Relaxed structures: GdH3O3

Biaxial strain was applied to GdH3O3 in the (0001) plane. Positive strain is tensile. The atoms and the rest of the lattice relaxed, so that the only stress is the imposed one.

GdH3O3 (P63/m), -1% biaxial strain in the (0001) plane, spin-polarized, relaxed in PBE (VASP):
{"group": "P6_3/m", "cell": {"a": 6.351, "c": 3.648}, "sites": [["Gd", "2c", "1/3", "2/3", 0.25], ["H", "6h", 0.1377, 0.8622, 0.75], ["O", "6h", 0.0832, 0.3939, 0.75]]}

GdH3O3 (P63/m), -0.5% biaxial strain in the (0001) plane, spin-polarized, relaxed in PBE (VASP):
{"group": "P6_3/m", "cell": {"a": 6.383, "c": 3.634}, "sites": [["Gd", "2c", "1/3", "2/3", 0.25], ["H", "6h", 0.1381, 0.277, 0.75], ["O", "6h", 0.0837, 0.3948, 0.75]]}

GdH3O3 (P63/m), +0.5% biaxial strain in the (0001) plane, spin-polarized, relaxed in PBE (VASP):
{"group": "P6_3/m", "cell": {"a": 6.447, "c": 3.609}, "sites": [["Gd", "2c", "1/3", "2/3", 0.25], ["H", "6h", 0.1387, 0.2799, 0.75], ["O", "6h", 0.0849, 0.3967, 0.75]]}

GdH3O3 (P63/m), +1% biaxial strain in the (0001) plane, spin-polarized, relaxed in PBE (VASP):
{"group": "P6_3/m", "cell": {"a": 6.479, "c": 3.597}, "sites": [["Gd", "2c", "1/3", "2/3", 0.25], ["H", "6h", 0.1392, 0.2814, 0.75], ["O", "6h", 0.0856, 0.3976, 0.75]]}

GdH3O3 (P63/m), +1% biaxial strain in the (0001) plane, other dimensions held, spin-polarized, relaxed in PBE (VASP):
{"group": "P6_3/m", "cell": {"a": 6.479, "c": 3.621}, "sites": [["Gd", "2c", "1/3", "2/3", 0.25], ["H", "6h", 0.1383, 0.2813, 0.75], ["O", "6h", 0.0854, 0.3981, 0.75]]}
